Relaxed structures: Zr2V3Al

In Zr2V3Al, one Al atom in 4 was replaced by Si, Zn or Sn. All runs used one cell of 24 atoms, in which the atoms and the lattice relaxed.

Zr2V3Al (R-3m), relaxed in GAM (VASP):
{"group": "R-3m", "cell": {"a": 5.158, "c": 13.33}, "sites": [["Al", "3a", 0, 0, 0], ["V", "9d", 0, 0.5, 0.5], ["Zr", "6c", 0, 0, 0.3751]]}

Si substituting for Al in Zr2V3Al (R-3m), 1 in 4, relaxed in r2SCAN (our DFT code):
{"group": "R-3m", "cell": {"a": 10.163, "c": 13.449}, "sites": [["Al", "9e", 0, 0.5, 0], ["Si", "3a", 0, 0, 0], ["V", "18g", 0, 0.2435, 0.5], ["V", "18h", 0.0828, 0.1656, 0.1628], ["Zr", "6c", 0, 0, 0.3728], ["Zr", "18h", 0.0035, 0.5017, 0.6227]]}

Si substituting for Al in Zr2V3Al (R-3m), 1 in 4, relaxed in PBEsol (our DFT code):
{"group": "R-3m", "cell": {"a": 10.039, "c": 13.383}, "sites": [["Al", "9e", 0, 0.5, 0], ["Si", "3a", 0, 0, 0], ["V", "18g", 0, 0.2451, 0.5], ["V", "18h", 0.0827, 0.1654, 0.1634], ["Zr", "6c", 0, 0, 0.3738], ["Zr", "18h", 0.0037, 0.5019, 0.6229]]}

Si substituting for Al in Zr2V3Al (R-3m), 1 in 4, relaxed in GAM (VASP):
{"group": "R-3m", "cell": {"a": 10.284, "c": 13.209}, "sites": [["Al", "9e", 0, 0.5, 0], ["Si", "3a", 0, 0, 0], ["V", "18g", 0, 0.2455, 0.5], ["V", "18h", 0.083, 0.1659, 0.1617], ["Zr", "6c", 0, 0, 0.3726], ["Zr", "18h", 0.005, 0.5025, 0.6247]]}

Si substituting for Al in Zr2V3Al (R-3m), 1 in 4, relaxed in HSE06 (our DFT code):
{"group": "R-3m", "cell": {"a": 10.124, "c": 13.411}, "sites": [["Al", "9e", 0, 0.5, 0], ["Si", "3a", 0, 0, 0], ["V", "18g", 0, 0.2393, 0.5], ["V", "18h", 0.0828, 0.1655, 0.1617], ["Zr", "6c", 0, 0, 0.3703], ["Zr", "18h", 0.0046, 0.5023, 0.6219]]}

Zn substituting for Al in Zr2V3Al (R-3m), 1 in 4, relaxed in r2SCAN (our DFT code):
{"group": "R-3m", "cell": {"a": 10.167, "c": 13.511}, "sites": [["Al", "9e", 0, 0.5, 0], ["V", "18g", 0, 0.256, 0.5], ["V", "18h", 0.0831, 0.1663, 0.1666], ["Zn", "3a", 0, 0, 0], ["Zr", "6c", 0, 0, 0.3778], ["Zr", "18h", 0.0005, 0.5003, 0.6249]]}

Zn substituting for Al in Zr2V3Al (R-3m), 1 in 4, relaxed in PBEsol (our DFT code):
{"group": "R-3m", "cell": {"a": 10.043, "c": 13.439}, "sites": [["Al", "9e", 0, 0.5, 0], ["V", "18g", 0, 0.2548, 0.5], ["V", "18h", 0.0832, 0.1664, 0.1661], ["Zn", "3a", 0, 0, 0], ["Zr", "6c", 0, 0, 0.3777], ["Zr", "18h", 0.0004, 0.5002, 0.6244]]}

Zn substituting for Al in Zr2V3Al (R-3m), 1 in 4, relaxed in GAM (VASP):
{"group": "R-3m", "cell": {"a": 10.313, "c": 13.322}, "sites": [["Al", "9e", 0, 0.5, 0], ["V", "18g", 0, 0.2529, 0.5], ["V", "18h", 0.0833, 0.1667, 0.1672], ["Zn", "3a", 0, 0, 0], ["Zr", "6c", 0, 0, 0.3756], ["Zr", "18h", 0, 0.5, 0.6254]]}

Sn substituting for Al in Zr2V3Al (R-3m), 1 in 4, relaxed in r2SCAN (our DFT code):
{"group": "R-3m", "cell": {"a": 10.218, "c": 13.632}, "sites": [["Al", "9e", 0, 0.5, 0], ["Sn", "3a", 0, 0, 0], ["V", "18g", 0, 0.2523, 0.5], ["V", "18h", 0.0862, 0.1725, 0.169], ["Zr", "6c", 0, 0, 0.377], ["Zr", "18h", 0.0052, 0.5026, 0.3781]]}

Sn substituting for Al in Zr2V3Al (R-3m), 1 in 4, relaxed in PBEsol (our DFT code):
{"group": "R-3m", "cell": {"a": 10.093, "c": 13.565}, "sites": [["Al", "9e", 0, 0.5, 0], ["Sn", "3a", 0, 0, 0], ["V", "18g", 0, 0.2513, 0.5], ["V", "18h", 0.0862, 0.1723, 0.1687], ["Zr", "6c", 0, 0, 0.377], ["Zr", "18h", 0.0052, 0.5026, 0.3782]]}

Sn substituting for Al in Zr2V3Al (R-3m), 1 in 4, relaxed in GAM (VASP):
{"group": "R-3m", "cell": {"a": 10.359, "c": 13.408}, "sites": [["Al", "9e", 0, 0.5, 0], ["Sn", "3a", 0, 0, 0], ["V", "18g", 0, 0.2488, 0.5], ["V", "18h", 0.0851, 0.1703, 0.1697], ["Zr", "6c", 0, 0, 0.375], ["Zr", "18h", 0.0039, 0.5019, 0.3762]]}

Sn substituting for Al in Zr2V3Al (R-3m), 1 in 4, relaxed in r2SCAN+SOC (our DFT code):
{"group": "R-3m", "cell": {"a": 10.217, "c": 13.631}, "sites": [["Al", "9e", 0, 0.5, 0], ["Sn", "3a", 0, 0, 0], ["V", "18g", 0, 0.2522, 0.5], ["V", "18h", 0.0863, 0.1726, 0.169], ["Zr", "6c", 0, 0, 0.3768], ["Zr", "18h", 0.0052, 0.5026, 0.3781]]}

Sn substituting for Al in Zr2V3Al (R-3m), 1 in 4, relaxed in HSE06 (our DFT code):
{"group": "R-3m", "cell": {"a": 10.187, "c": 13.572}, "sites": [["Al", "9e", 0, 0.5, 0], ["Sn", "3a", 0, 0, 0], ["V", "18g", 0, 0.2521, 0.5], ["V", "18h", 0.0871, 0.1742, 0.1685], ["Zr", "6c", 0, 0, 0.3757], ["Zr", "18h", 0.0051, 0.5025, 0.3792]]}
